Relaxed structures: Fe2Pd3Au

In Fe2Pd3Au, every Au atom was replaced by Cu or Zn. Each began in the structure of Fe2Pd3Au, and the atoms and the lattice relaxed within its symmetry.

Fe2Pd3Au (P4/mmm), spin-polarized, relaxed in r2SCAN (our DFT code):
{"group": "P4/mmm", "cell": {"a": 2.768, "c": 11.404}, "sites": [["Au", "1b", 0, 0, 0.5], ["Fe", "2g", 0, 0, 0.1598], ["Pd", "1c", 0.5, 0.5, 0], ["Pd", "2h", 0.5, 0.5, 0.3134]]}

Fe2Pd3Au (P4/mmm), spin-polarized, relaxed in LDA (VASP):
{"group": "P4/mmm", "cell": {"a": 2.695, "c": 11.276}, "sites": [["Au", "1b", 0, 0, 0.5], ["Fe", "2g", 0, 0, 0.1592], ["Pd", "1c", 0.5, 0.5, 0], ["Pd", "2h", 0.5, 0.5, 0.3128]]}

Fe2Pd3Au (P4/mmm), spin-polarized, relaxed in r2SCAN+rVV10 (our DFT code):
{"group": "P4/mmm", "cell": {"a": 2.756, "c": 11.355}, "sites": [["Au", "1b", 0, 0, 0.5], ["Fe", "2g", 0, 0, 0.1599], ["Pd", "1c", 0.5, 0.5, 0], ["Pd", "2h", 0.5, 0.5, 0.314]]}

Fe2Pd3Au (P4/mmm), spin-polarized, relaxed in HSEsol (our DFT code):
{"group": "P4/mmm", "cell": {"a": 2.783, "c": 11.212}, "sites": [["Au", "1b", 0, 0, 0.5], ["Fe", "2g", 0, 0, 0.1613], ["Pd", "1c", 0.5, 0.5, 0], ["Pd", "2h", 0.5, 0.5, 0.316]]}

Fe2Pd3Au (P4/mmm), spin-polarized, relaxed in HSE06 (our DFT code):
{"group": "P4/mmm", "cell": {"a": 2.835, "c": 11.298}, "sites": [["Au", "1b", 0, 0, 0.5], ["Fe", "2g", 0, 0, 0.1621], ["Pd", "1c", 0.5, 0.5, 0], ["Pd", "2h", 0.5, 0.5, 0.3173]]}

Fe2Pd3Cu (P4/mmm), spin-polarized, relaxed in PBEsol (our DFT code):
{"group": "P4/mmm", "cell": {"a": 2.697, "c": 10.848}, "sites": [["Cu", "1b", 0, 0, 0.5], ["Fe", "2g", 0, 0, 0.1689], ["Pd", "1c", 0.5, 0.5, 0], ["Pd", "2h", 0.5, 0.5, 0.3338]]}

Fe2Pd3Cu (P4/mmm), spin-polarized, relaxed in r2SCAN+rVV10 (our DFT code):
{"group": "P4/mmm", "cell": {"a": 2.728, "c": 10.804}, "sites": [["Cu", "1b", 0, 0, 0.5], ["Fe", "2g", 0, 0, 0.1699], ["Pd", "1c", 0.5, 0.5, 0], ["Pd", "2h", 0.5, 0.5, 0.3357]]}

Fe2Pd3Cu (P4/mmm), spin-polarized, relaxed in HSE06 (our DFT code):
{"group": "P4/mmm", "cell": {"a": 2.85, "c": 10.52}, "sites": [["Cu", "1b", 0, 0, 0.5], ["Fe", "2g", 0, 0, 0.1723], ["Pd", "1c", 0.5, 0.5, 0], ["Pd", "2h", 0.5, 0.5, 0.3385]]}

Fe2Pd3Zn (P4/mmm), spin-polarized, relaxed in PBEsol (our DFT code):
{"group": "P4/mmm", "cell": {"a": 2.726, "c": 10.808}, "sites": [["Fe", "2g", 0, 0, 0.1675], ["Pd", "1c", 0.5, 0.5, 0], ["Pd", "2h", 0.5, 0.5, 0.3336], ["Zn", "1b", 0, 0, 0.5]]}

Fe2Pd3Zn (P4/mmm), spin-polarized, relaxed in LDA (VASP):
{"group": "P4/mmm", "cell": {"a": 2.697, "c": 10.697}, "sites": [["Fe", "2g", 0, 0, 0.1673], ["Pd", "1c", 0.5, 0.5, 0], ["Pd", "2h", 0.5, 0.5, 0.3327], ["Zn", "1b", 0, 0, 0.5]]}

Fe2Pd3Zn (P4/mmm), spin-polarized, relaxed in r2SCAN+rVV10 (our DFT code):
{"group": "P4/mmm", "cell": {"a": 2.749, "c": 10.827}, "sites": [["Fe", "2g", 0, 0, 0.1682], ["Pd", "1c", 0.5, 0.5, 0], ["Pd", "2h", 0.5, 0.5, 0.3359], ["Zn", "1b", 0, 0, 0.5]]}

Fe2Pd3Zn (P4/mmm), spin-polarized, relaxed in HSEsol (our DFT code):
{"group": "P4/mmm", "cell": {"a": 2.772, "c": 10.707}, "sites": [["Fe", "2g", 0, 0, 0.1688], ["Pd", "1c", 0.5, 0.5, 0], ["Pd", "2h", 0.5, 0.5, 0.3379], ["Zn", "1b", 0, 0, 0.5]]}

Fe2Pd3Zn (P4/mmm), spin-polarized, relaxed in HSE06 (our DFT code):
{"group": "P4/mmm", "cell": {"a": 2.853, "c": 10.669}, "sites": [["Fe", "2g", 0, 0, 0.1697], ["Pd", "1c", 0.5, 0.5, 0], ["Pd", "2h", 0.5, 0.5, 0.3396], ["Zn", "1b", 0, 0, 0.5]]}

Fe2Pd3Cu (P4/mmm), held on the lattice of Fe2Pd3Au, spin-polarized, relaxed in r2SCAN (our DFT code):
{"group": "P4/mmm", "cell": {"a": 2.768, "c": 11.404}, "sites": [["Cu", "1b", 0, 0, 0.5], ["Fe", "2g", 0, 0, 0.1689], ["Pd", "1c", 0.5, 0.5, 0], ["Pd", "2h", 0.5, 0.5, 0.3335]]}

Fe2Pd3Cu (P4/mmm), held on the lattice of Fe2Pd3Au, spin-polarized, relaxed in PBEsol (our DFT code):
{"group": "P4/mmm", "cell": {"a": 2.727, "c": 11.355}, "sites": [["Cu", "1b", 0, 0, 0.5], ["Fe", "2g", 0, 0, 0.1679], ["Pd", "1c", 0.5, 0.5, 0], ["Pd", "2h", 0.5, 0.5, 0.332]]}

Fe2Pd3Cu (P4/mmm), held on the lattice of Fe2Pd3Au, spin-polarized, relaxed in r2SCAN+rVV10 (our DFT code):
{"group": "P4/mmm", "cell": {"a": 2.756, "c": 11.354}, "sites": [["Cu", "1b", 0, 0, 0.5], ["Fe", "2g", 0, 0, 0.169], ["Pd", "1c", 0.5, 0.5, 0], ["Pd", "2h", 0.5, 0.5, 0.334]]}

Fe2Pd3Cu (P4/mmm), held on the lattice of Fe2Pd3Au, spin-polarized, relaxed in HSE06 (our DFT code):
{"group": "P4/mmm", "cell": {"a": 2.834, "c": 11.309}, "sites": [["Cu", "1b", 0, 0, 0.5], ["Fe", "2g", 0, 0, 0.1718], ["Pd", "1c", 0.5, 0.5, 0], ["Pd", "2h", 0.5, 0.5, 0.3358]]}
